Relaxed structures: Mn2SiGe

Biaxial strain was applied to Mn2SiGe in the (001) plane. Positive strain is tensile. The atoms and the rest of the lattice relaxed, so that the only stress is the imposed one.

Mn2SiGe (P21), -1.6% biaxial strain in the (001) plane, spin-polarized, relaxed in PBEsol:
{"group": "P2_1", "cell": {"a": 4.482, "b": 4.481, "c": 4.606, "beta": 90.63}, "sites": [["Ge", "2a", 0.3437, 0.9054, 0.9033], ["Mn", "2a", 0.1324, 0.3886, 0.8804], ["Mn", "2a", 0.3598, 0.1126, 0.3907], ["Si", "2a", 0.1532, 0.5934, 0.4096]]}

Mn2SiGe (P21), -1.6% biaxial strain in the (001) plane, spin-polarized, relaxed in r2SCAN (doubtful):
{"group": "P2_1", "cell": {"a": 4.583, "b": 4.583, "c": 4.705, "beta": 90.73}, "sites": [["Ge", "2a", 0.3438, 0.9055, 0.9032], ["Mn", "2a", 0.1318, 0.3917, 0.8822], ["Mn", "2a", 0.3593, 0.1106, 0.3921], ["Si", "2a", 0.1529, 0.5922, 0.4096]]}

Mn2SiGe (P21), -0.8% biaxial strain in the (001) plane, spin-polarized, relaxed in PBEsol:
{"group": "P2_1", "cell": {"a": 4.519, "b": 4.518, "c": 4.581, "beta": 90.66}, "sites": [["Ge", "2a", 0.3431, 0.9051, 0.9036], ["Mn", "2a", 0.1325, 0.3876, 0.8806], ["Mn", "2a", 0.3599, 0.1138, 0.3909], ["Si", "2a", 0.1538, 0.5935, 0.4093]]}

Mn2SiGe (P21), -0.8% biaxial strain in the (001) plane, spin-polarized, relaxed in r2SCAN (doubtful):
{"group": "P2_1", "cell": {"a": 4.62, "b": 4.621, "c": 4.683, "beta": 90.77}, "sites": [["Ge", "2a", 0.343, 0.905, 0.9036], ["Mn", "2a", 0.1325, 0.3904, 0.8826], ["Mn", "2a", 0.3586, 0.1123, 0.3919], ["Si", "2a", 0.1535, 0.5924, 0.4095]]}

Mn2SiGe (P21), +0.8% biaxial strain in the (001) plane, spin-polarized, relaxed in PBEsol:
{"group": "P2_1", "cell": {"a": 4.536, "b": 4.59, "c": 4.592, "beta": 90.72}, "sites": [["Ge", "2a", 0.0959, 0.0952, 0.1579], ["Mn", "2a", 0.119, 0.6142, 0.3679], ["Mn", "2a", 0.3911, 0.3838, 0.8602], ["Si", "2a", 0.4088, 0.9067, 0.6547]]}

Mn2SiGe (P21), +0.8% biaxial strain in the (001) plane, spin-polarized, relaxed in r2SCAN (doubtful):
{"group": "P2_1", "cell": {"a": 4.644, "b": 4.695, "c": 4.695, "beta": 90.82}, "sites": [["Ge", "2a", 0.0957, 0.5959, 0.6582], ["Mn", "2a", 0.1168, 0.1122, 0.8662], ["Mn", "2a", 0.3918, 0.8844, 0.3571], ["Si", "2a", 0.4091, 0.4075, 0.1542]]}

Mn2SiGe (P21), +1.6% biaxial strain in the (001) plane, spin-polarized, relaxed in PBEsol:
{"group": "P2_1", "cell": {"a": 4.515, "b": 4.627, "c": 4.628, "beta": 90.75}, "sites": [["Ge", "2a", 0.0957, 0.0953, 0.1584], ["Mn", "2a", 0.1189, 0.6152, 0.3681], ["Mn", "2a", 0.3912, 0.3826, 0.8603], ["Si", "2a", 0.4085, 0.9069, 0.655]]}

Mn2SiGe (P21), +1.6% biaxial strain in the (001) plane, spin-polarized, relaxed in r2SCAN (doubtful):
{"group": "P2_1", "cell": {"a": 4.627, "b": 4.732, "c": 4.732, "beta": 90.86}, "sites": [["Ge", "2a", 0.0953, 0.5963, 0.6586], ["Mn", "2a", 0.1164, 0.1135, 0.8656], ["Mn", "2a", 0.3918, 0.8826, 0.3563], ["Si", "2a", 0.409, 0.4076, 0.1543]]}

Mn2SiGe (P21), +1.6% biaxial strain in the (001) plane, other dimensions held, spin-polarized, relaxed in PBEsol:
{"group": "P2_1", "cell": {"a": 4.558, "b": 4.627, "c": 4.628, "beta": 90.69}, "sites": [["Ge", "2a", 0.0958, 0.0949, 0.1582], ["Mn", "2a", 0.1199, 0.6151, 0.3687], ["Mn", "2a", 0.3908, 0.383, 0.8608], ["Si", "2a", 0.4089, 0.9071, 0.6549]]}

Mn2SiGe (P21), +1.6% biaxial strain in the (001) plane, other dimensions held, spin-polarized, relaxed in r2SCAN (doubtful):
{"group": "P2_1", "cell": {"a": 4.663, "b": 4.732, "c": 4.732, "beta": 90.8}, "sites": [["Ge", "2a", 0.0954, 0.5958, 0.6584], ["Mn", "2a", 0.117, 0.113, 0.8665], ["Mn", "2a", 0.3916, 0.8835, 0.3569], ["Si", "2a", 0.4094, 0.4077, 0.1543]]}
